Computed properties of PtNi6 (C2/m)

The starting structure is that of Ni (Fm-3m), with 1/7 of the Ni replaced by Pt in one ordered arrangement.

Method
The geometry is from PBEsol (VASP, 450 eV cutoff) under symmetry constraints. Values from the machine-learned potential MACE-MPA-0 follow a separate relaxation.

Computing times, on virtual CPUs of a shared server
Method | k-points | One run
PBEsol (VASP) | 14×14×7 | 3.4 min on 16 CPUs
MACE-MPA-0 | n/a | under 1 s on 1 CPU
One run is the wall time to compute the 7-atom cell from scratch, at fixed geometry with those k-points, plus any analysis of its bands, orbitals and charges, which differs between methods.

The density of states is a broadened average over interpolated bands, and can be 20% or more from the value at the Fermi level itself. The spins were started parallel, and another order may lie lower.

Structure
data_PtNi6
_symmetry_space_group_name_H-M 'C2/m'
_symmetry_Int_Tables_number 12
_cell_length_a 10.736
_cell_length_b 2.554
_cell_length_c 6.112
_cell_angle_alpha 90
_cell_angle_beta 111.16
_cell_angle_gamma 90
loop_
_atom_site_label
_atom_site_fract_x
_atom_site_fract_y
_atom_site_fract_z
Ni1 0.2206 0 0.1475
Ni2 0.0722 0 0.7044
Ni3 0.3543 0 0.5669
Pt1 0 0.5 0

Properties
Property | Method and value
Formation energy (eV/atom) | PBEsol gives −0.009, MACE-MPA-0 gives −0.013
Spin moment per atom (μB) | PBEsol gives 0.58
Volume per atom (Å³) | PBEsol gives 11.16, MACE-MPA-0 gives 11.72
Bulk modulus (GPa) | MACE-MPA-0 gives 217
Density of states at E_F (states/eV per atom) | PBEsol gives 1.64

It has no band gap in PBEsol, and the states at the Fermi level are mainly Ni d.

Stability
At 0 K, MACE-MPA-0 finds no imaginary vibration in a supercell of 28 atoms.